Relaxed structures: YC2

In YC2, one Y atom in 8 was replaced by Na, Nb or Ba. All runs used one cell of 24 atoms, in which the atoms and the lattice relaxed.

YC2 (I4/mmm), relaxed in r2SCAN+D3(BJ) (our DFT code):
{"group": "I4/mmm", "cell": {"a": 3.657, "c": 6.175}, "sites": [["C", "4e", 0, 0, 0.3954], ["Y", "2a", 0, 0, 0]]}

Na substituting for Y in YC2 (I4/mmm), 1 in 8, relaxed in r2SCAN (our DFT code):
{"group": "I4/mmm", "cell": {"a": 7.386, "c": 12.417}, "sites": [["C", "4e", 0, 0, 0.2005], ["C", "4e", 0, 0, 0.3036], ["C", "8g", 0, 0.5, 0.1979], ["C", "16m", 0.2443, 0.2443, 0.4486], ["Na", "2a", 0, 0, 0], ["Y", "2b", 0, 0, 0.5], ["Y", "4c", 0, 0.5, 0], ["Y", "8f", 0.25, 0.25, 0.25]]}

Na substituting for Y in YC2 (I4/mmm), 1 in 8, relaxed in PBEsol (our DFT code):
{"group": "I4/mmm", "cell": {"a": 7.283, "c": 12.346}, "sites": [["C", "4e", 0, 0, 0.1997], ["C", "4e", 0, 0, 0.3041], ["C", "8g", 0, 0.5, 0.1973], ["C", "16m", 0.2444, 0.2444, 0.448], ["Na", "2a", 0, 0, 0], ["Y", "2b", 0, 0, 0.5], ["Y", "4c", 0, 0.5, 0], ["Y", "8f", 0.25, 0.25, 0.25]]}

Na substituting for Y in YC2 (I4/mmm), 1 in 8, relaxed in BEEF-vdW (VASP):
{"group": "I4/mmm", "cell": {"a": 7.417, "c": 12.457}, "sites": [["C", "4e", 0, 0, 0.2004], ["C", "4e", 0, 0, 0.3038], ["C", "8g", 0, 0.5, 0.1978], ["C", "16m", 0.2442, 0.2442, 0.4484], ["Na", "2a", 0, 0, 0], ["Y", "2b", 0, 0, 0.5], ["Y", "4c", 0, 0.5, 0], ["Y", "8f", 0.25, 0.25, 0.25]]}

Na substituting for Y in YC2 (I4/mmm), 1 in 8, relaxed in r2SCAN+D3(BJ) (our DFT code):
{"group": "I4/mmm", "cell": {"a": 7.349, "c": 12.387}, "sites": [["C", "4e", 0, 0, 0.2001], ["C", "4e", 0, 0, 0.3035], ["C", "8g", 0, 0.5, 0.1978], ["C", "16m", 0.2447, 0.2447, 0.4485], ["Na", "2a", 0, 0, 0], ["Y", "2b", 0, 0, 0.5], ["Y", "4c", 0, 0.5, 0], ["Y", "8f", 0.25, 0.25, 0.25]]}

Na substituting for Y in YC2 (I4/mmm), 1 in 8, relaxed in HSE06 (our DFT code):
{"group": "I4/mmm", "cell": {"a": 7.372, "c": 12.379}, "sites": [["C", "4e", 0, 0, 0.2003], ["C", "4e", 0, 0, 0.3034], ["C", "8g", 0, 0.5, 0.1979], ["C", "16m", 0.244, 0.244, 0.4486], ["Na", "2a", 0, 0, 0], ["Y", "2b", 0, 0, 0.5], ["Y", "4c", 0, 0.5, 0], ["Y", "8f", 0.25, 0.25, 0.25]]}

Na substituting for Y in YC2 (I4/mmm), 1 in 8, relaxed in HSE12s (our DFT code):
{"group": "I4/mmm", "cell": {"a": 7.374, "c": 12.361}, "sites": [["C", "4e", 0, 0, 0.2004], ["C", "4e", 0, 0, 0.3031], ["C", "8g", 0, 0.5, 0.1981], ["C", "16m", 0.244, 0.244, 0.4488], ["Na", "2a", 0, 0, 0], ["Y", "2b", 0, 0, 0.5], ["Y", "4c", 0, 0.5, 0], ["Y", "8f", 0.25, 0.25, 0.25]]}

Nb substituting for Y in YC2 (I4/mmm), 1 in 8, relaxed in r2SCAN (our DFT code):
{"group": "I4/mmm", "cell": {"a": 7.242, "c": 12.258}, "sites": [["C", "4e", 0, 0, 0.1819], ["C", "4e", 0, 0, 0.2881], ["C", "8g", 0, 0.5, 0.1972], ["C", "16m", 0.2412, 0.2412, 0.0529], ["Nb", "2a", 0, 0, 0], ["Y", "2b", 0, 0, 0.5], ["Y", "4c", 0, 0.5, 0], ["Y", "8f", 0.25, 0.25, 0.25]]}

Nb substituting for Y in YC2 (I4/mmm), 1 in 8, relaxed in PBEsol (our DFT code):
{"group": "I4/mmm", "cell": {"a": 7.131, "c": 12.195}, "sites": [["C", "4e", 0, 0, 0.1817], ["C", "4e", 0, 0, 0.289], ["C", "8g", 0, 0.5, 0.1966], ["C", "16m", 0.239, 0.239, 0.0535], ["Nb", "2a", 0, 0, 0], ["Y", "2b", 0, 0, 0.5], ["Y", "4c", 0, 0.5, 0], ["Y", "8f", 0.25, 0.25, 0.25]]}

Nb substituting for Y in YC2 (I4/mmm), 1 in 8, relaxed in BEEF-vdW (VASP):
{"group": "I4/mmm", "cell": {"a": 7.265, "c": 12.3}, "sites": [["C", "4e", 0, 0, 0.1823], ["C", "4e", 0, 0, 0.2888], ["C", "8g", 0, 0.5, 0.1971], ["C", "16m", 0.242, 0.242, 0.053], ["Nb", "2a", 0, 0, 0], ["Y", "2b", 0, 0, 0.5], ["Y", "4c", 0, 0.5, 0], ["Y", "8f", 0.25, 0.25, 0.25]]}

Nb substituting for Y in YC2 (I4/mmm), 1 in 8, relaxed in r2SCAN+D3(BJ) (our DFT code):
{"group": "I4/mmm", "cell": {"a": 7.205, "c": 12.23}, "sites": [["C", "4e", 0, 0, 0.182], ["C", "4e", 0, 0, 0.2884], ["C", "8g", 0, 0.5, 0.1971], ["C", "16m", 0.2409, 0.2409, 0.053], ["Nb", "2a", 0, 0, 0], ["Y", "2b", 0, 0, 0.5], ["Y", "4c", 0, 0.5, 0], ["Y", "8f", 0.25, 0.25, 0.25]]}

Nb substituting for Y in YC2 (I4/mmm), 1 in 8, relaxed in HSE06 (our DFT code):
{"group": "I4/mmm", "cell": {"a": 7.216, "c": 12.211}, "sites": [["C", "4e", 0, 0, 0.1818], ["C", "4e", 0, 0, 0.2879], ["C", "8g", 0, 0.5, 0.1972], ["C", "16m", 0.2398, 0.2398, 0.0529], ["Nb", "2a", 0, 0, 0], ["Y", "2b", 0, 0, 0.5], ["Y", "4c", 0, 0.5, 0], ["Y", "8f", 0.25, 0.25, 0.25]]}

Nb substituting for Y in YC2 (I4/mmm), 1 in 8, relaxed in HSE12s (our DFT code):
{"group": "I4/mmm", "cell": {"a": 7.219, "c": 12.191}, "sites": [["C", "4e", 0, 0, 0.182], ["C", "4e", 0, 0, 0.2878], ["C", "8g", 0, 0.5, 0.1974], ["C", "16m", 0.24, 0.24, 0.0527], ["Nb", "2a", 0, 0, 0], ["Y", "2b", 0, 0, 0.5], ["Y", "4c", 0, 0.5, 0], ["Y", "8f", 0.25, 0.25, 0.25]]}

Ba substituting for Y in YC2 (I4/mmm), 1 in 8, relaxed in r2SCAN (our DFT code):
{"group": "I4/mmm", "cell": {"a": 7.512, "c": 12.586}, "sites": [["Ba", "2a", 0, 0, 0], ["C", "4e", 0, 0, 0.2117], ["C", "4e", 0, 0, 0.313], ["C", "8g", 0, 0.5, 0.1985], ["C", "16m", 0.2374, 0.2374, 0.4488], ["Y", "2b", 0, 0, 0.5], ["Y", "4c", 0, 0.5, 0], ["Y", "8f", 0.25, 0.25, 0.25]]}

Ba substituting for Y in YC2 (I4/mmm), 1 in 8, relaxed in PBEsol (our DFT code):
{"group": "I4/mmm", "cell": {"a": 7.403, "c": 12.506}, "sites": [["Ba", "2a", 0, 0, 0], ["C", "4e", 0, 0, 0.2109], ["C", "4e", 0, 0, 0.3135], ["C", "8g", 0, 0.5, 0.1979], ["C", "16m", 0.2373, 0.2373, 0.4482], ["Y", "2b", 0, 0, 0.5], ["Y", "4c", 0, 0.5, 0], ["Y", "8f", 0.25, 0.25, 0.25]]}

Ba substituting for Y in YC2 (I4/mmm), 1 in 8, relaxed in BEEF-vdW (VASP):
{"group": "I4/mmm", "cell": {"a": 7.542, "c": 12.624}, "sites": [["Ba", "2a", 0, 0, 0], ["C", "4e", 0, 0, 0.2115], ["C", "4e", 0, 0, 0.3132], ["C", "8g", 0, 0.5, 0.1983], ["C", "16m", 0.2375, 0.2375, 0.4487], ["Y", "2b", 0, 0, 0.5], ["Y", "4c", 0, 0.5, 0], ["Y", "8f", 0.25, 0.25, 0.25]]}

Ba substituting for Y in YC2 (I4/mmm), 1 in 8, relaxed in r2SCAN+D3(BJ) (our DFT code):
{"group": "I4/mmm", "cell": {"a": 7.476, "c": 12.555}, "sites": [["Ba", "2a", 0, 0, 0], ["C", "4e", 0, 0, 0.2115], ["C", "4e", 0, 0, 0.3131], ["C", "8g", 0, 0.5, 0.1984], ["C", "16m", 0.2374, 0.2374, 0.4487], ["Y", "2b", 0, 0, 0.5], ["Y", "4c", 0, 0.5, 0], ["Y", "8f", 0.25, 0.25, 0.25]]}

Ba substituting for Y in YC2 (I4/mmm), 1 in 8, relaxed in HSE06 (our DFT code):
{"group": "I4/mmm", "cell": {"a": 7.494, "c": 12.539}, "sites": [["Ba", "2a", 0, 0, 0], ["C", "4e", 0, 0, 0.2114], ["C", "4e", 0, 0, 0.3129], ["C", "8g", 0, 0.5, 0.1985], ["C", "16m", 0.2375, 0.2375, 0.4488], ["Y", "2b", 0, 0, 0.5], ["Y", "4c", 0, 0.5, 0], ["Y", "8f", 0.25, 0.25, 0.25]]}

Ba substituting for Y in YC2 (I4/mmm), 1 in 8, relaxed in HSE12s (our DFT code):
{"group": "I4/mmm", "cell": {"a": 7.496, "c": 12.524}, "sites": [["Ba", "2a", 0, 0, 0], ["C", "4e", 0, 0, 0.2116], ["C", "4e", 0, 0, 0.3127], ["C", "8g", 0, 0.5, 0.1987], ["C", "16m", 0.2375, 0.2375, 0.449], ["Y", "2b", 0, 0, 0.5], ["Y", "4c", 0, 0.5, 0], ["Y", "8f", 0.25, 0.25, 0.25]]}
